Crystal record: TaV2MoS6 (R3)

TaV2MoS6 was derived from TaV2MoO6 (R3; itself made from V3MoO6 by substitution) by replacing O by S.

How was it computed?
We optimised the atoms and lattice with plane-wave PBE in Quantum ESPRESSO, keeping the symmetry.

Computing times, on virtual CPUs of a shared server
Method | k-points | One run
PBE (Quantum ESPRESSO) | 7×7×7 | 5 min on 16 CPUs
MS2 (VASP) | 7×7×7 | not given
One run is the wall time to compute the 10-atom cell from scratch, at fixed geometry with those k-points, plus any analysis of its bands, orbitals and charges, which differs between methods.

The density of states is a broadened average over interpolated bands, and can be 20% or more from the value at the Fermi level itself. The formation energy's elemental references include the S8 molecule. Bulk TaV2MoS6 was computed with parallel spins. At its relaxed geometry under PBE, one antiparallel start ends about 70 meV per magnetic atom lower, so the moment, gap and stability given are not the ground state's.

Where are the atoms?
The crystal is trigonal (R3). Its primitive cell in JSON:
{"lattice_angstrom": [[-5.7527, -1.6875, 2.9228], [-5.7527, 3.375, 0.0], [-5.7527, -1.6875, -2.9228]], "species": ["S", "S", "S", "S", "S", "S", "V", "V", "Mo", "Ta"], "fractional": [[0.2617, 0.9106, 0.5828], [0.5828, 0.2617, 0.9106], [0.9106, 0.5828, 0.2617], [0.4131, 0.7418, 0.0899], [0.0899, 0.4131, 0.7418], [0.7418, 0.0899, 0.4131], [0.6677, 0.6677, 0.6677], [0.3315, 0.3315, 0.3315], [0.1653, 0.1653, 0.1653], [0.8356, 0.8356, 0.8356]]}

What does the calculation predict?
Property | PBE
Formation energy (eV/atom) | −0.856
Spin moment per atom (μB) | 0.31
Volume per atom (Å³) | 17.02
Density of states at E_F (states/eV per atom) | 0.59

It has no band gap in PBE.